Crystal record: NaLi2ScP2 (P-3m1)

NaLi2ScP2 was modelled from NaLi2AcP2 (P-3m1) by replacing Ac by Sc.

Method
We optimised the atoms and lattice with plane-wave r2SCAN in our DFT code, keeping the symmetry. We then ran the hybrid HSE06 (our DFT code) on the result. For comparison we relaxed it with PBEsol (our DFT code).

Computing times, on virtual CPUs of a shared AMD EPYC server
Method | k-points | One run
r2SCAN (our DFT code) | 7×7×4 | 19 s on 1 CPU
PBEsol (our DFT code) | 7×7×4 | 17 s on 1 CPU
mBJ (VASP) | 7×7×4 | not given
mBEEF (VASP) | 7×7×4 | not given
HSE06 (our DFT code) | 4×4×2 | 28 s on 1 CPU
DD-RSH-CAM (VASP) | 4×4×2 | not given
One run is the wall time to compute the 6-atom cell from scratch, at fixed geometry with those k-points, plus any analysis of its bands, orbitals and charges, which differs between methods. One run of DD-RSH-CAM (VASP) leaves out the run for its permittivity.

A machine-learned potential finds that this structure, once disturbed, distorts and gains at least 47 meV per atom. The formation energy's elemental references include orthorhombic P.

Structure
The crystal is trigonal (P-3m1). Its primitive cell in extended XYZ format, in Å:
6
Lattice="-2.0336 3.5222 0 -2.0336 -3.5222 0 0 0 7.0174" pbc="T T T"
Li -2.034 -1.174 1.561
Li -2.034 1.174 5.456
Na 0 0 0
P -2.034 -1.174 5.016
P -2.034 1.174 2.001
Sc 0 0 3.509

Properties
Property | Method and value
Band gap (eV) | r2SCAN gives 0.60, HSE06 gives 0.94, PBEsol gives 0.23
Formation energy (eV/atom) | r2SCAN gives −0.981, PBEsol gives −0.852
Volume per atom (Å³) | r2SCAN gives 16.75, PBEsol gives 16.38
Mean static permittivity | r2SCAN gives 38.4
Bulk modulus (GPa) | PBEsol gives 39
Harmonic-mean electron mass (m_e) | r2SCAN gives 0.580

In r2SCAN the gap is indirect; the valence edge is mainly P p; the conduction edge is mainly Sc d.

Stability
At 0 K, r2SCAN finds no imaginary vibration at the zone centre, though the machine-learned potential PET-OMat-S+D3(BJ) finds it unstable, with imaginary vibration in a supercell of 48 atoms (down to 78i cm⁻¹).